Relaxed structures: Ga3AlN3P

In Ga3AlN3P, every P atom was replaced by As or Sb. Each began in the structure of Ga3AlN3P, and the atoms and the lattice relaxed within its symmetry.

Ga3AlN3P (Pm), relaxed in r2SCAN (VASP):
{"group": "Pm", "cell": {"a": 5.429, "b": 3.322, "c": 5.808, "beta": 90.38}, "sites": [["Al", "1b", 0.4897, 0.5, 0.8331], ["Ga", "1a", 0.5478, 0, 0.3325], ["Ga", "1a", 0.9835, 0, 0.7004], ["Ga", "1b", 0.981, 0.5, 0.1302], ["N", "1a", 0.6153, 0, 0.6866], ["N", "1b", 0.1309, 0.5, 0.8306], ["N", "1b", 0.6227, 0.5, 0.1465], ["P", "1a", 0.1291, 0, 0.3401]]}

Ga3AlN3P (Pm), relaxed in PBEsol (VASP):
{"group": "Pm", "cell": {"a": 5.424, "b": 3.316, "c": 5.8, "beta": 90.45}, "sites": [["Al", "1b", 0.489, 0.5, 0.8325], ["Ga", "1a", 0.5498, 0, 0.3325], ["Ga", "1a", 0.9824, 0, 0.701], ["Ga", "1b", 0.9806, 0.5, 0.1298], ["N", "1a", 0.6155, 0, 0.6857], ["N", "1b", 0.1295, 0.5, 0.8303], ["N", "1b", 0.6229, 0.5, 0.1472], ["P", "1a", 0.1303, 0, 0.3409]]}

Ga3AlN3As (Pm), relaxed in r2SCAN (VASP):
{"group": "Pm", "cell": {"a": 5.481, "b": 3.354, "c": 5.897, "beta": 90.53}, "sites": [["Al", "1b", 0.4874, 0.5, 0.8332], ["As", "1a", 0.1315, 0, 0.3429], ["Ga", "1a", 0.5591, 0, 0.3311], ["Ga", "1a", 0.979, 0, 0.7073], ["Ga", "1b", 0.9763, 0.5, 0.1222], ["N", "1a", 0.6144, 0, 0.6896], ["N", "1b", 0.1299, 0.5, 0.8303], ["N", "1b", 0.6224, 0.5, 0.1435]]}

Ga3AlN3Sb (Pm), unstable to distortion according to a learned potential, relaxed in PBEsol (VASP):
{"group": "Pm", "cell": {"a": 5.175, "b": 3.245, "c": 7.436, "beta": 91.78}, "sites": [["Al", "1b", 0.4972, 0.5, 0.8435], ["Ga", "1a", 0.5761, 0, 0.2378], ["Ga", "1a", 0.9667, 0, 0.7456], ["Ga", "1b", 0.9943, 0.5, 0.0898], ["N", "1a", 0.6108, 0, 0.7557], ["N", "1b", 0.1274, 0.5, 0.85], ["N", "1b", 0.618, 0.5, 0.0939], ["Sb", "1a", 0.1093, 0, 0.3837]]}

Ga3AlN3As (Pm), held on the lattice of Ga3AlN3P, relaxed in r2SCAN (VASP):
{"group": "Pm", "cell": {"a": 5.429, "b": 3.323, "c": 5.808, "beta": 90.38}, "sites": [["Al", "1b", 0.4868, 0.5, 0.8331], ["As", "1a", 0.1328, 0, 0.3422], ["Ga", "1a", 0.5607, 0, 0.3329], ["Ga", "1a", 0.9787, 0, 0.7074], ["Ga", "1b", 0.9755, 0.5, 0.1221], ["N", "1a", 0.6138, 0, 0.6897], ["N", "1b", 0.1305, 0.5, 0.8284], ["N", "1b", 0.6212, 0.5, 0.1443]]}

Ga3AlN3As (Pm), held on the lattice of Ga3AlN3P, relaxed in PBEsol (VASP):
{"group": "Pm", "cell": {"a": 5.426, "b": 3.315, "c": 5.803, "beta": 90.45}, "sites": [["Al", "1b", 0.4856, 0.5, 0.8325], ["As", "1a", 0.135, 0, 0.3435], ["Ga", "1a", 0.5647, 0, 0.3331], ["Ga", "1a", 0.9767, 0, 0.7084], ["Ga", "1b", 0.9747, 0.5, 0.121], ["N", "1a", 0.6134, 0, 0.689], ["N", "1b", 0.1287, 0.5, 0.8277], ["N", "1b", 0.6212, 0.5, 0.1447]]}
